Relaxed structures: SrCaO2

Biaxial strain was applied to SrCaO2 in the (0001) plane. Positive strain is tensile. Indices refer to the conventional cell of the ordered crystal (R-3m). On the cubic axes of the simpler crystal in which Ca and Sr aren't told apart, (0001) is of the type {111}. The atoms and the rest of the lattice relaxed, so that the only stress is the imposed one.

SrCaO2 (R-3m), relaxed in HSE06 (VASP):
{"group": "R-3m", "cell": {"a": 3.525, "c": 17.313}, "sites": [["Ca", "3a", 0, 0, 0], ["O", "6c", 0, 0, 0.2546], ["Sr", "3b", 0, 0, 0.5]]}

SrCaO2 (R-3m), relaxed in PBEsol (VASP):
{"group": "R-3m", "cell": {"a": 3.502, "c": 17.205}, "sites": [["Ca", "3a", 0, 0, 0], ["O", "6c", 0, 0, 0.2548], ["Sr", "3b", 0, 0, 0.5]]}

SrCaO2 (R-3m), -2% biaxial strain in the (0001) plane, relaxed in HSE06 (VASP):
{"group": "R-3m", "cell": {"a": 3.455, "c": 17.512}, "sites": [["Ca", "3a", 0, 0, 0], ["O", "6c", 0, 0, 0.2547], ["Sr", "3b", 0, 0, 0.5]]}

SrCaO2 (R-3m), -2% biaxial strain in the (0001) plane, relaxed in PBEsol (VASP):
{"group": "R-3m", "cell": {"a": 3.432, "c": 17.422}, "sites": [["Ca", "3a", 0, 0, 0], ["O", "6c", 0, 0, 0.2549], ["Sr", "3b", 0, 0, 0.5]]}

SrCaO2 (R-3m), -2% biaxial strain in the (0001) plane, relaxed in r2SCAN (VASP):
{"group": "R-3m", "cell": {"a": 3.456, "c": 17.541}, "sites": [["Ca", "3a", 0, 0, 0], ["O", "6c", 0, 0, 0.2549], ["Sr", "3b", 0, 0, 0.5]]}

SrCaO2 (R-3m), -1% biaxial strain in the (0001) plane, relaxed in HSE06 (VASP):
{"group": "R-3m", "cell": {"a": 3.49, "c": 17.412}, "sites": [["Ca", "3a", 0, 0, 0], ["O", "6c", 0, 0, 0.2547], ["Sr", "3b", 0, 0, 0.5]]}

SrCaO2 (R-3m), -1% biaxial strain in the (0001) plane, relaxed in PBEsol (VASP):
{"group": "R-3m", "cell": {"a": 3.467, "c": 17.314}, "sites": [["Ca", "3a", 0, 0, 0], ["O", "6c", 0, 0, 0.2549], ["Sr", "3b", 0, 0, 0.5]]}

SrCaO2 (R-3m), -1% biaxial strain in the (0001) plane, relaxed in r2SCAN (VASP):
{"group": "R-3m", "cell": {"a": 3.491, "c": 17.435}, "sites": [["Ca", "3a", 0, 0, 0], ["O", "6c", 0, 0, 0.2548], ["Sr", "3b", 0, 0, 0.5]]}

SrCaO2 (R-3m), +1% biaxial strain in the (0001) plane, relaxed in HSE06 (VASP):
{"group": "R-3m", "cell": {"a": 3.561, "c": 17.217}, "sites": [["Ca", "3a", 0, 0, 0], ["O", "6c", 0, 0, 0.2545], ["Sr", "3b", 0, 0, 0.5]]}

SrCaO2 (R-3m), +1% biaxial strain in the (0001) plane, relaxed in PBEsol (VASP):
{"group": "R-3m", "cell": {"a": 3.537, "c": 17.096}, "sites": [["Ca", "3a", 0, 0, 0], ["O", "6c", 0, 0, 0.2548], ["Sr", "3b", 0, 0, 0.5]]}

SrCaO2 (R-3m), +1% biaxial strain in the (0001) plane, relaxed in r2SCAN (VASP):
{"group": "R-3m", "cell": {"a": 3.561, "c": 17.218}, "sites": [["Ca", "3a", 0, 0, 0], ["O", "6c", 0, 0, 0.2547], ["Sr", "3b", 0, 0, 0.5]]}

SrCaO2 (R-3m), +2% biaxial strain in the (0001) plane, relaxed in HSE06 (VASP):
{"group": "R-3m", "cell": {"a": 3.596, "c": 17.122}, "sites": [["Ca", "3a", 0, 0, 0], ["O", "6c", 0, 0, 0.2545], ["Sr", "3b", 0, 0, 0.5]]}

SrCaO2 (R-3m), +2% biaxial strain in the (0001) plane, relaxed in PBEsol (VASP):
{"group": "R-3m", "cell": {"a": 3.573, "c": 16.986}, "sites": [["Ca", "3a", 0, 0, 0], ["O", "6c", 0, 0, 0.2547], ["Sr", "3b", 0, 0, 0.5]]}

SrCaO2 (R-3m), +2% biaxial strain in the (0001) plane, relaxed in r2SCAN (VASP):
{"group": "R-3m", "cell": {"a": 3.597, "c": 17.109}, "sites": [["Ca", "3a", 0, 0, 0], ["O", "6c", 0, 0, 0.2547], ["Sr", "3b", 0, 0, 0.5]]}

SrCaO2 (R-3m), +2% biaxial strain in the (0001) plane, other dimensions held, relaxed in HSE06 (VASP):
{"group": "R-3m", "cell": {"a": 3.596, "c": 17.319}, "sites": [["Ca", "3a", 0, 0, 0], ["O", "6c", 0, 0, 0.2544], ["Sr", "3b", 0, 0, 0.5]]}

SrCaO2 (R-3m), +2% biaxial strain in the (0001) plane, other dimensions held, relaxed in PBEsol (VASP):
{"group": "R-3m", "cell": {"a": 3.573, "c": 17.205}, "sites": [["Ca", "3a", 0, 0, 0], ["O", "6c", 0, 0, 0.2546], ["Sr", "3b", 0, 0, 0.5]]}

SrCaO2 (R-3m), +2% biaxial strain in the (0001) plane, other dimensions held, relaxed in r2SCAN (VASP):
{"group": "R-3m", "cell": {"a": 3.597, "c": 17.327}, "sites": [["Ca", "3a", 0, 0, 0], ["O", "6c", 0, 0, 0.2546], ["Sr", "3b", 0, 0, 0.5]]}
